Ru3Co2NiAl2 (P4/mmm)

Ru3Co2NiAl2 was built from Ru3Ir2NiAl2 (P4/mmm; itself made from RuAl by substitution) by replacing Ir by Co.

Method
VASP relaxed the cell in PBEsol, with PBE PAW potentials (Al, Co, Ni, Ru_pv), a 450 eV cutoff, Gaussian smearing of 0.1 eV. That geometry also served for r2SCAN (Quantum ESPRESSO). A copy was also relaxed with the machine-learned potential PET-OMat-S.

Computing times, on virtual CPUs of a shared Intel Xeon server
Method | k-points | One run
PBEsol (VASP) | 14×14×3 | not given
r2SCAN (Quantum ESPRESSO) | 14×14×3 | 16 min on 16 CPUs
PET-OMat-S | n/a | under 1 s on 1 CPU
PBEsol+DMFT (w2dynamics) | 14×14×4 | not given
One run is the wall time to compute the 8-atom cell from scratch, at fixed geometry with those k-points, plus any analysis of its bands, orbitals and charges, which differs between methods. DMFT's k-points and times are for primitive cells, which can have fewer atoms, and one run covers its bands and all the iterations of its loop.

A machine-learned potential finds that this structure, once disturbed, distorts and gains at least 28 meV per atom. The density of states is a broadened average over interpolated bands, and can be 20% or more from the value at the Fermi level itself. Bulk Ru3Co2NiAl2 was computed with parallel spins. At its relaxed geometry under PBEsol, one antiparallel start ends about 80 meV per magnetic atom higher, and no other order was tried.

Properties
Property | Method and value
Formation energy (eV/atom) | PBEsol gives −0.163, PET-OMat-S gives −0.150
Spin moment per atom (μB) | PBEsol gives 0.28, r2SCAN gives 0.95
Volume per atom (Å³) | PBEsol gives 12.18, PET-OMat-S gives 12.59
Bulk modulus (GPa) | PET-OMat-S gives 198
Density of states at E_F (states/eV per atom) | PBEsol gives 0.89, r2SCAN gives 0.71

It has no band gap in PBEsol, and the states at the Fermi level are mainly Ru d and Co d. Dynamical mean-field theory (PBEsol+DMFT in w2dynamics; U = 7.3 eV and J = 0.88 eV on Co d; U = 8.5 eV and J = 0.93 eV on Ni d; U = 4.7 eV and J = 0.62 eV on Ru d) describes the paramagnet at 600 K. Such results depend on U and J. The paramagnet is a Fermi liquid. It has a mass enhancement of 1.8 and no large unscreened d moment.

Stability
At 0 K, PET-OMat-S finds no imaginary vibration at the zone centre.

Structure
The crystal is tetragonal (P4/mmm). Its primitive cell in extended XYZ format, in Å:
8
Lattice="2.7103 0 0 0 2.7103 0 0 0 13.2629" pbc="T T T"
Al 0 0 5.053
Al 0 0 8.21
Ni 1.355 1.355 6.631
Ru 1.355 1.355 0
Ru 1.355 1.355 3.3
Ru 1.355 1.355 9.963
Co 0 0 11.575
Co 0 0 1.688